Relaxed structures: CdSnGe2O6

Films of CdSnGe2O6 with (001) faces were cut to different thicknesses. Each has the bulk's composition, and bare surfaces. Indices refer to the conventional cell of the ordered crystal (C2/c). The in-plane lattice was held at the bulk's, and all atoms relaxed.

The (001) surface of CdSnGe2O6 (C2/c), 5.3 Å film, relaxed in PBEsol:
20
Lattice="7.3012 -0.0001 0 -0.4342 7.2883 0 0 0 17.399" pbc="T T F"
O 5.622 3.817 6.628
Sn 5.895 5.873 6.644
O 1.841 0.124 6.685
Cd 1.708 2.077 7.608
O 3.966 5.921 7.559
Ge 2.254 6.203 7.564
O 1.387 4.534 7.66
O 4.174 1.685 8.019
Ge 5.468 2.962 8.103
O 7.025 2.3 8.64
O 6.383 5.704 8.759
Ge 0.638 5.043 9.296
O 1.932 6.319 9.38
O 4.72 3.471 9.739
Ge 3.853 1.802 9.835
O 2.14 2.084 9.84
Cd 4.399 5.928 9.791
O 4.699 0.592 10.714
Sn 0.212 2.132 10.755
O 0.485 4.188 10.771

The (001) surface of CdSnGe2O6 (C2/c), 7.9 Å film, relaxed in PBEsol:
30
Lattice="7.3012 -0.0001 0 -0.4342 7.2883 0 0 0 20.0324" pbc="T T F"
O 5.721 4.431 6.758
O 1.626 0.011 6.881
O 4.056 2.084 6.983
Sn 6.033 6.412 7.032
Cd 1.948 2.294 7.334
Ge 5.419 2.953 7.621
Ge 2.278 6.356 7.746
O 7.024 2.162 7.85
O 3.951 6.468 8.032
O 1.669 4.76 8.264
O 6.55 5.913 9.173
O 4.809 3.257 9.415
O 2.333 1.587 9.45
Ge 0.636 5.005 9.774
Sn 0.204 1.36 10.016
Cd 4.373 5.784 10.016
Ge 3.818 2.007 10.258
O 0.305 3.498 10.582
O 1.825 6.069 10.617
O 4.807 0.676 10.86
O 3.512 3.024 11.768
O 5.081 5.403 12.001
O 1.034 0.927 12.183
Ge 5.069 3.727 12.287
Ge 1.485 6.66 12.411
Cd 1.033 3.156 12.698
Sn 5.335 0.19 13.001
O 0.698 5.247 13.05
O 6.075 2.698 13.152
O 2.942 7.05 13.275

The (001) surface of CdSnGe2O6 (C2/c), 10.5 Å film, relaxed in PBEsol:
40
Lattice="7.3012 -0.0001 0 -0.4342 7.2883 0 0 0 22.6658" pbc="T T F"
O 4.403 2.074 6.465
O 6.621 4.165 6.728
O 1.863 6.775 6.734
Sn 6.628 6.219 6.754
Cd 2.297 1.711 6.908
Ge 5.825 2.714 7.238
O -0.027 1.621 7.535
O 4.701 6.085 7.865
Ge 3.01 6.468 7.993
O 3.185 0.783 8.909
O 5.204 3.015 8.978
O 2.569 5.131 9.123
O -0.084 6.233 9.185
Sn 0.365 1.209 9.738
Ge 4.41 1.669 9.842
Cd 5.23 5.197 9.835
Ge 1.126 5.319 10.141
O 5.674 0.557 10.284
O 0.384 3.878 10.74
O 3.568 2.355 11.221
O 1.778 6.366 11.445
O 4.962 4.844 11.926
O 0.107 0.876 12.382
Ge 4.22 3.402 12.525
Cd 0.116 3.524 12.831
Ge 0.936 7.053 12.824
Sn 5.416 0.224 12.928
O 5.43 2.489 13.481
O 2.777 3.59 13.543
O 0.142 5.706 13.688
O 2.595 0.65 13.757
Ge 2.336 2.253 14.672
O 0.645 2.637 14.801
O 5.373 7.101 15.131
Ge 6.823 6.008 15.428
Cd 3.049 7.01 15.758
O 3.483 1.946 15.932
Sn 6.02 2.502 15.912
O 6.027 4.556 15.938
O 0.943 6.647 16.201
